Relaxed structures: Ba2Ir3O9

In Ba2Ir3O9, one Ir atom in 6 was replaced by Fe or Co. All runs used one cell of 28 atoms, in which the atoms and the lattice relaxed.

Fe substituting for Ir in Ba2Ir3O9 (I23), 1 in 6, spin-polarized, relaxed in r2SCAN:
28
Lattice="-4.6744 4.7092 4.6852 4.6744 -4.7092 4.6852 4.6959 4.7306 -4.6852" pbc="T T T"
Ba 6.425 2.958 -2.916
Ba 1.799 1.764 -1.748
O 4.525 1.925 -1.476
O 2.769 6.2 -0.129
Ir 4.694 3.235 -0.003
Ir 1.46 4.722 0.014
O 2.762 3.254 0.169
Ir 4.685 0.011 1.424
O 4.856 1.939 1.489
Ba -1.729 1.773 1.77
O -1.394 4.542 1.977
O 1.415 4.897 1.977
O 6.181 -0.155 2.737
O 3.19 0.177 2.737
Ba 2.897 2.966 2.937
O 0.171 2.805 3.209
Fe 0.011 4.72 3.189
O 0 0 3.375
O 1.927 -1.469 4.556
O -1.263 4.735 4.63
O 1.284 4.704 4.63
O 4.681 -1.342 4.667
Ir 3.236 0.009 4.699
O 4.689 1.364 4.667
Ir 0.002 1.495 4.682
O 1.934 1.477 4.854
O 0 0 5.986
O -0.16 2.792 6.174

Fe substituting for Ir in Ba2Ir3O9 (I23), 1 in 6, spin-polarized, relaxed in PBEsol (doubtful):
28
Lattice="-4.6439 4.6711 4.6587 4.6439 -4.6711 4.6587 4.6707 4.6976 -4.6587" pbc="T T T"
Ba 6.406 2.911 -2.872
O 4.512 1.904 -1.464
O 2.748 6.153 -0.123
Ir 4.668 3.204 -0.004
Ir 1.448 4.685 0.006
O 2.745 3.222 0.157
Ir 4.657 0.013 1.421
O 4.828 1.947 1.497
Ba -1.735 1.787 1.786
O -1.365 4.521 1.962
O 1.392 4.847 1.962
O 6.131 -0.134 2.723
O 3.184 0.16 2.723
Ba 2.857 2.942 2.904
Ba -2.83 6.426 2.904
O 0.159 2.793 3.195
Fe 0.013 4.684 3.183
O 0 0 3.343
O 1.922 -1.455 4.536
O 4.66 -1.356 4.639
O 4.654 1.383 4.639
O -1.253 4.701 4.59
O 1.28 4.668 4.59
Ir 3.222 0.012 4.665
Ir 0.003 1.494 4.655
O 1.926 1.475 4.816
O 0 0 5.951
O -0.157 2.75 6.156

Co substituting for Ir in Ba2Ir3O9 (I23), 1 in 6, spin-polarized, relaxed in r2SCAN:
28
Lattice="-4.7109 4.692 4.6633 4.7109 -4.692 4.6633 4.7209 4.7019 -4.6633" pbc="T T T"
O 4.558 1.913 -1.438
O 2.769 6.202 -0.162
Ir 4.714 3.203 -0.024
Ir 1.481 4.69 0.021
O 2.764 3.179 0.194
Ir 4.716 0.005 1.406
O 4.891 1.965 1.489
Ba -1.762 1.774 1.756
Ba 1.772 7.62 1.756
O -1.413 4.529 1.923
O 1.423 4.865 1.923
O 6.196 -0.155 2.752
O 3.236 0.165 2.752
Ba 2.915 2.992 2.937
Ba -2.905 6.402 2.937
O 0.163 2.789 3.226
Co 0.005 4.697 3.209
O 0 0 3.34
O 1.952 -1.5 4.502
O 4.715 -1.335 4.644
O 4.716 1.345 4.644
Ir 0.007 1.499 4.639
O -1.256 4.696 4.605
O 1.266 4.698 4.605
Ir 3.239 0.012 4.684
O 1.957 1.523 4.858
O 0 0 5.945
O -0.17 2.737 6.153

Co substituting for Ir in Ba2Ir3O9 (I23), 1 in 6, spin-polarized, relaxed in PBEsol (doubtful):
28
Lattice="-4.6588 4.6656 4.6425 4.6588 -4.6656 4.6425 4.685 4.6918 -4.6425" pbc="T T T"
Ba 6.434 2.908 -2.864
O 4.521 1.908 -1.479
O 2.76 6.157 -0.133
Ir 4.679 3.192 -0.019
O 0.016 3.333 -0.005
Ir 1.463 4.682 0.028
O 2.754 3.213 0.159
Ir 4.672 0.013 1.408
O 4.833 1.946 1.49
Ba -1.749 1.784 1.778
O -1.405 4.512 1.951
O 1.431 4.846 1.951
O 6.138 -0.125 2.727
O 3.206 0.151 2.727
Ba 2.848 2.947 2.894
Ba -2.822 6.411 2.894
O 0.164 2.784 3.163
Co 0.013 4.679 3.191
O 0 0 3.318
O 1.925 -1.465 4.509
O 4.669 1.358 4.638
Ir 0.006 1.5 4.624
O -1.259 4.688 4.587
O 1.285 4.67 4.587
Ir 3.222 0.01 4.671
O 1.931 1.479 4.801
O 0 0 5.908
O -0.148 2.746 6.132

Co substituting for Ir in Ba2Ir3O9 (I23), 1 in 6, spin-polarized, relaxed in HSE06:
28
Lattice="-4.7122 4.6958 4.6542 4.7122 -4.6958 4.6542 4.7171 4.7006 -4.6542" pbc="T T T"
O 4.558 1.938 -1.432
O 2.769 6.198 -0.149
Ir 4.708 3.212 -0.033
Ir 1.475 4.69 0.027
O 2.762 3.184 0.198
Ir 4.715 0.002 1.402
O 4.869 1.948 1.454
Ba 1.784 7.615 1.753
O -1.418 4.54 1.898
O 1.423 4.857 1.898
O 6.195 -0.152 2.756
O 3.235 0.157 2.756
Ba 2.902 2.977 2.927
Ba -2.897 6.419 2.927
O 0.16 2.762 3.222
Co 0.002 4.698 3.225
O 0 0 3.352
O 1.948 -1.497 4.505
O 4.715 -1.319 4.634
O 4.715 1.323 4.634
Ir 0.009 1.489 4.621
O -1.257 4.704 4.618
O 1.262 4.693 4.618
Ir 3.242 0.01 4.681
O 1.955 1.517 4.852
O 0 0 5.915
O -0.152 2.752 6.108
Ba 2.933 -2.914 6.408
